Relaxed structures: HfAgGa2

The amount of Pt in HfAgGa2 was varied, by putting it in place of one Ag atom in cells of 32 and 16 atoms. In each cell the atoms and the lattice relaxed.

HfAgGa2 (P4/mmm), relaxed in LAK (VASP):
{"group": "P4/mmm", "cell": {"a": 4.263, "c": 3.97}, "sites": [["Ag", "1c", 0.5, 0.5, 0], ["Ga", "2e", 0, 0.5, 0.5], ["Hf", "1a", 0, 0, 0]]}

Pt substituting for Ag in HfAgGa2 (P4/mmm), 12.5% Pt, relaxed in PBE (VASP):
{"group": "I4/mmm", "cell": {"a": 8.392, "c": 15.905}, "sites": [["Ag", "2a", 0, 0, 0], ["Ag", "4c", 0, 0.5, 0], ["Ag", "4d", 0, 0.5, 0.25], ["Ag", "4e", 0, 0, 0.2483], ["Ga", "16n", 0, 0.2442, 0.3759], ["Ga", "16n", 0, 0.2516, 0.1248], ["Hf", "8f", 0.25, 0.25, 0.25], ["Hf", "8h", 0.2485, 0.2485, 0.5], ["Pt", "2b", 0, 0, 0.5]]}

Pt substituting for Ag in HfAgGa2 (P4/mmm), 25% Pt, relaxed in PBE (VASP):
{"group": "I4/mmm", "cell": {"a": 8.361, "c": 7.973}, "sites": [["Ag", "2b", 0, 0, 0.5], ["Ag", "4c", 0, 0.5, 0], ["Ga", "16n", 0, 0.2458, 0.2499], ["Hf", "8h", 0.247, 0.247, 0], ["Pt", "2a", 0, 0, 0]]}

Pt substituting for Ag in HfAgGa2 (P4/mmm), 25% Pt, relaxed in LAK (VASP):
{"group": "I4/mmm", "cell": {"a": 8.43, "c": 8.003}, "sites": [["Ag", "2b", 0, 0, 0.5], ["Ag", "4c", 0, 0.5, 0], ["Ga", "16n", 0, 0.2453, 0.2484], ["Hf", "8h", 0.2472, 0.2472, 0], ["Pt", "2a", 0, 0, 0]]}
